Relaxed structures: TaNbO2S2

Biaxial strain was applied to TaNbO2S2 in the (100) plane. Positive strain is tensile. Indices refer to the conventional cell of the ordered crystal (Cm). The atoms and the rest of the lattice relaxed, so that the only stress is the imposed one.

TaNbO2S2 (Cm), +0.8% biaxial strain in the (100) plane, relaxed in PBE+D3(BJ) (VASP):
{"group": "Cm", "cell": {"a": 11.302, "b": 3.191, "c": 5.338, "beta": 90.07}, "sites": [["Nb", "2a", 0.4937, 0, 0.512], ["O", "2a", 0.0922, 0.5, 0.1637], ["O", "2a", 0.4088, 0.5, 0.6698], ["S", "2a", 0.15, 0, 0.6562], ["S", "2a", 0.3505, 0, 0.1537], ["Ta", "2a", 0.0069, 0, 0.0107]]}

TaNbO2S2 (Cm), +1.6% biaxial strain in the (100) plane, relaxed in PBE+D3(BJ) (VASP):
{"group": "Cm", "cell": {"a": 11.257, "b": 3.217, "c": 5.381, "beta": 90.15}, "sites": [["Nb", "2a", 0.4934, 0, 0.5122], ["O", "2a", 0.0917, 0.5, 0.1636], ["O", "2a", 0.4092, 0.5, 0.6699], ["S", "2a", 0.15, 0, 0.6564], ["S", "2a", 0.3505, 0, 0.1532], ["Ta", "2a", 0.0072, 0, 0.0107]]}

TaNbO2S2 (Cm), +2.4% biaxial strain in the (100) plane, relaxed in PBE+D3(BJ) (VASP):
{"group": "Cm", "cell": {"a": 11.208, "b": 3.242, "c": 5.423, "beta": 90.22}, "sites": [["Nb", "2a", 0.4932, 0, 0.5123], ["O", "2a", 0.0913, 0.5, 0.1632], ["O", "2a", 0.4097, 0.5, 0.67], ["S", "2a", 0.1501, 0, 0.6567], ["S", "2a", 0.3503, 0, 0.1527], ["Ta", "2a", 0.0074, 0, 0.011]]}

TaNbO2S2 (Cm), +2.4% biaxial strain in the (100) plane, other dimensions held, relaxed in PBE+D3(BJ) (VASP):
{"group": "Cm", "cell": {"a": 11.336, "b": 3.242, "c": 5.425, "beta": 90.02}, "sites": [["Nb", "2a", 0.4932, 0, 0.4875], ["O", "2a", 0.0904, 0.5, 0.8377], ["O", "2a", 0.4106, 0.5, 0.3293], ["S", "2a", 0.1486, 0, 0.3443], ["S", "2a", 0.3519, 0, 0.8461], ["Ta", "2a", 0.0073, 0, 0.9891]]}
